Relaxed structures: IrSn

Biaxial strain was applied to IrSn in the (0001) plane. Positive strain is tensile. The atoms and the rest of the lattice relaxed, so that the only stress is the imposed one.

IrSn (P63/mmc), relaxed in optB88-vdW (CP2K):
{"group": "P6_3/mmc", "cell": {"a": 4.089, "c": 5.679}, "sites": [["Ir", "2a", 0, 0, 0], ["Sn", "2c", "1/3", "2/3", 0.25]]}

IrSn (P63/mmc), -1.6% biaxial strain in the (0001) plane, relaxed in PBEsol (our DFT code):
{"group": "P6_3/mmc", "cell": {"a": 3.917, "c": 5.674}, "sites": [["Ir", "2a", 0, 0, 0], ["Sn", "2c", "1/3", "2/3", 0.25]]}

IrSn (P63/mmc), -1.6% biaxial strain in the (0001) plane, relaxed in PBE (VASP):
{"group": "P6_3/mmc", "cell": {"a": 3.959, "c": 5.741}, "sites": [["Ir", "2a", 0, 0, 0], ["Sn", "2c", "1/3", "2/3", 0.25]]}

IrSn (P63/mmc), -1.6% biaxial strain in the (0001) plane, relaxed in r2SCAN (our DFT code):
{"group": "P6_3/mmc", "cell": {"a": 3.924, "c": 5.713}, "sites": [["Ir", "2a", 0, 0, 0], ["Sn", "2c", "1/3", "2/3", 0.25]]}

IrSn (P63/mmc), -1.6% biaxial strain in the (0001) plane, relaxed in optB88-vdW (CP2K):
{"group": "P6_3/mmc", "cell": {"a": 4.023, "c": 5.761}, "sites": [["Ir", "2a", 0, 0, 0], ["Sn", "2c", "1/3", "2/3", 0.25]]}

IrSn (P63/mmc), -0.8% biaxial strain in the (0001) plane, relaxed in PBEsol (our DFT code):
{"group": "P6_3/mmc", "cell": {"a": 3.948, "c": 5.634}, "sites": [["Ir", "2a", 0, 0, 0], ["Sn", "2c", "1/3", "2/3", 0.25]]}

IrSn (P63/mmc), -0.8% biaxial strain in the (0001) plane, relaxed in PBE (VASP):
{"group": "P6_3/mmc", "cell": {"a": 3.991, "c": 5.701}, "sites": [["Ir", "2a", 0, 0, 0], ["Sn", "2c", "1/3", "2/3", 0.25]]}

IrSn (P63/mmc), -0.8% biaxial strain in the (0001) plane, relaxed in r2SCAN (our DFT code):
{"group": "P6_3/mmc", "cell": {"a": 3.956, "c": 5.674}, "sites": [["Ir", "2a", 0, 0, 0], ["Sn", "2c", "1/3", "2/3", 0.25]]}

IrSn (P63/mmc), -0.8% biaxial strain in the (0001) plane, relaxed in optB88-vdW (CP2K):
{"group": "P6_3/mmc", "cell": {"a": 4.056, "c": 5.719}, "sites": [["Ir", "2a", 0, 0, 0], ["Sn", "2c", "1/3", "2/3", 0.25]]}

IrSn (P63/mmc), +0.8% biaxial strain in the (0001) plane, relaxed in PBEsol (our DFT code):
{"group": "P6_3/mmc", "cell": {"a": 4.012, "c": 5.558}, "sites": [["Ir", "2a", 0, 0, 0], ["Sn", "2c", "1/3", "2/3", 0.25]]}

IrSn (P63/mmc), +0.8% biaxial strain in the (0001) plane, relaxed in PBE (VASP):
{"group": "P6_3/mmc", "cell": {"a": 4.056, "c": 5.627}, "sites": [["Ir", "2a", 0, 0, 0], ["Sn", "2c", "1/3", "2/3", 0.25]]}

IrSn (P63/mmc), +0.8% biaxial strain in the (0001) plane, relaxed in r2SCAN (our DFT code):
{"group": "P6_3/mmc", "cell": {"a": 4.02, "c": 5.6}, "sites": [["Ir", "2a", 0, 0, 0], ["Sn", "2c", "1/3", "2/3", 0.25]]}

IrSn (P63/mmc), +0.8% biaxial strain in the (0001) plane, relaxed in optB88-vdW (CP2K):
{"group": "P6_3/mmc", "cell": {"a": 4.121, "c": 5.639}, "sites": [["Ir", "2a", 0, 0, 0], ["Sn", "2c", "1/3", "2/3", 0.25]]}

IrSn (P63/mmc), +1.6% biaxial strain in the (0001) plane, relaxed in PBEsol (our DFT code):
{"group": "P6_3/mmc", "cell": {"a": 4.044, "c": 5.52}, "sites": [["Ir", "2a", 0, 0, 0], ["Sn", "2c", "1/3", "2/3", 0.25]]}

IrSn (P63/mmc), +1.6% biaxial strain in the (0001) plane, relaxed in PBE (VASP):
{"group": "P6_3/mmc", "cell": {"a": 4.088, "c": 5.592}, "sites": [["Ir", "2a", 0, 0, 0], ["Sn", "2c", "1/3", "2/3", 0.25]]}

IrSn (P63/mmc), +1.6% biaxial strain in the (0001) plane, relaxed in r2SCAN (our DFT code):
{"group": "P6_3/mmc", "cell": {"a": 4.052, "c": 5.564}, "sites": [["Ir", "2a", 0, 0, 0], ["Sn", "2c", "1/3", "2/3", 0.25]]}

IrSn (P63/mmc), +1.6% biaxial strain in the (0001) plane, relaxed in optB88-vdW (CP2K):
{"group": "P6_3/mmc", "cell": {"a": 4.154, "c": 5.597}, "sites": [["Ir", "2a", 0, 0, 0], ["Sn", "2c", "1/3", "2/3", 0.25]]}

IrSn (P63/mmc), +1.6% biaxial strain in the (0001) plane, other dimensions held, relaxed in PBEsol (our DFT code):
{"group": "P6_3/mmc", "cell": {"a": 4.044, "c": 5.595}, "sites": [["Ir", "2a", 0, 0, 0], ["Sn", "2c", "1/3", "2/3", 0.25]]}

IrSn (P63/mmc), +1.6% biaxial strain in the (0001) plane, other dimensions held, relaxed in PBE (VASP):
{"group": "P6_3/mmc", "cell": {"a": 4.088, "c": 5.663}, "sites": [["Ir", "2a", 0, 0, 0], ["Sn", "2c", "1/3", "2/3", 0.25]]}

IrSn (P63/mmc), +1.6% biaxial strain in the (0001) plane, other dimensions held, relaxed in r2SCAN (our DFT code):
{"group": "P6_3/mmc", "cell": {"a": 4.052, "c": 5.636}, "sites": [["Ir", "2a", 0, 0, 0], ["Sn", "2c", "1/3", "2/3", 0.25]]}

IrSn (P63/mmc), +1.6% biaxial strain in the (0001) plane, other dimensions held, relaxed in optB88-vdW (CP2K):
{"group": "P6_3/mmc", "cell": {"a": 4.154, "c": 5.679}, "sites": [["Ir", "2a", 0, 0, 0], ["Sn", "2c", "1/3", "2/3", 0.25]]}
